Relaxed structures: PbCdTe2

Biaxial strain was applied to PbCdTe2 in the (0001) plane. Positive strain is tensile. Indices refer to the conventional cell of the ordered crystal (R-3m). On the cubic axes of the simpler crystal in which Cd and Pb aren't told apart, (0001) is of the type {111}. The atoms and the rest of the lattice relaxed, so that the only stress is the imposed one.

PbCdTe2 (R-3m), -0.5% biaxial strain in the (0001) plane, relaxed in PBE (GPAW):
{"group": "R-3m", "cell": {"a": 4.458, "c": 21.985}, "sites": [["Cd", "3a", 0, 0, 0], ["Pb", "3b", 0, 0, 0.5], ["Te", "6c", 0, 0, 0.2574]]}

PbCdTe2 (R-3m), +0.5% biaxial strain in the (0001) plane, relaxed in PBE (GPAW):
{"group": "R-3m", "cell": {"a": 4.503, "c": 21.757}, "sites": [["Cd", "3a", 0, 0, 0], ["Pb", "3b", 0, 0, 0.5], ["Te", "6c", 0, 0, 0.2573]]}

PbCdTe2 (R-3m), +1% biaxial strain in the (0001) plane, relaxed in PBE (GPAW):
{"group": "R-3m", "cell": {"a": 4.525, "c": 21.642}, "sites": [["Cd", "3a", 0, 0, 0], ["Pb", "3b", 0, 0, 0.5], ["Te", "6c", 0, 0, 0.2573]]}

PbCdTe2 (R-3m), +1% biaxial strain in the (0001) plane, other dimensions held, relaxed in PBE (GPAW):
{"group": "R-3m", "cell": {"a": 4.525, "c": 21.871}, "sites": [["Cd", "3a", 0, 0, 0], ["Pb", "3b", 0, 0, 0.5], ["Te", "6c", 0, 0, 0.2573]]}
